Mn2NiWO6 (R3)

This crystal was built from Mn2FeWO6 (R3) by replacing Fe by Ni.

How was it computed?
r2SCAN: meta-GGA DFT (VASP), gave the structure
PBEsol: plane-wave DFT (VASP), relaxed for itself
SevenNet-0: machine-learned potential, relaxed for itself

Computing times, on virtual CPUs of a shared AMD EPYC server
Method | k-points | One run
r2SCAN (VASP) | 8×8×8 | not given
PBEsol (VASP) | 8×8×8 | not given
SevenNet-0 | n/a | under 1 s on 1 CPU
PBEsol+DMFT (w2dynamics) | 8×8×8 | 29 min on 8 CPUs
One run is the wall time to compute the 10-atom cell from scratch, at fixed geometry with those k-points, plus any analysis of its bands, orbitals and charges, which differs between methods. DMFT's k-points and times are for primitive cells, which can have fewer atoms, and one run covers its bands and all the iterations of its loop.

Spin-orbit coupling is left out of the properties listed below, though the crystal holds W. The formation energy's elemental references include antiferromagnetic fcc Mn. Bulk Mn2NiWO6 was computed with one antiparallel order, which can lower its symmetry. At its relaxed geometry under PBEsol, the parallel order ends about 135 meV per magnetic atom higher, and no other order was tried.

What does the calculation predict?
Property | r2SCAN | PBEsol | SevenNet-0
Band gap (eV) | 1.21 | 0.04 | n/a
Formation energy (eV/atom) | −1.980 | −1.574 | n/a
Spin moment per atom (μB) | 0.20 | 0.20 | n/a
Volume per atom (Å³) | 10.86 | 10.48 | 11.52
Bulk modulus (GPa) | n/a | n/a | 132

In r2SCAN the valence edge is mainly Mn d and O p; the conduction edge is mainly Ni d and W d. Dynamical mean-field theory (PBEsol+DMFT in w2dynamics; U = 6.8 eV and J = 0.76 eV on Mn d; U = 8.9 eV and J = 0.93 eV on Ni d; a static U of 8 eV on O p) describes the paramagnet at 600 K. Such results depend on U and J, and a gap is typically 0.6 eV off. The paramagnet is an insulator, whose states are 55% Mn and Ni d just below the gap and 4% just above. It has a gap of about 2.8 eV and unscreened d moments of up to 4.8 μB.

What is known of its stability?
At 0 K, SevenNet-0 finds no imaginary vibration in a supercell of 80 atoms.

Where are the atoms?
data_Mn2NiWO6
_symmetry_space_group_name_H-M 'R3'
_symmetry_Int_Tables_number 146
_cell_length_a 5.217
_cell_length_b 5.217
_cell_length_c 13.828
_cell_angle_alpha 90
_cell_angle_beta 90
_cell_angle_gamma 120
loop_
_atom_site_label
_atom_site_fract_x
_atom_site_fract_y
_atom_site_fract_z
O1 0.041 0.3298 0.2843
O2 0.3071 0.2771 0.1218
Mn1 0 0 0.0031
Mn2 0 0 0.4944
Ni1 0 0 0.715
W1 0 0 0.2139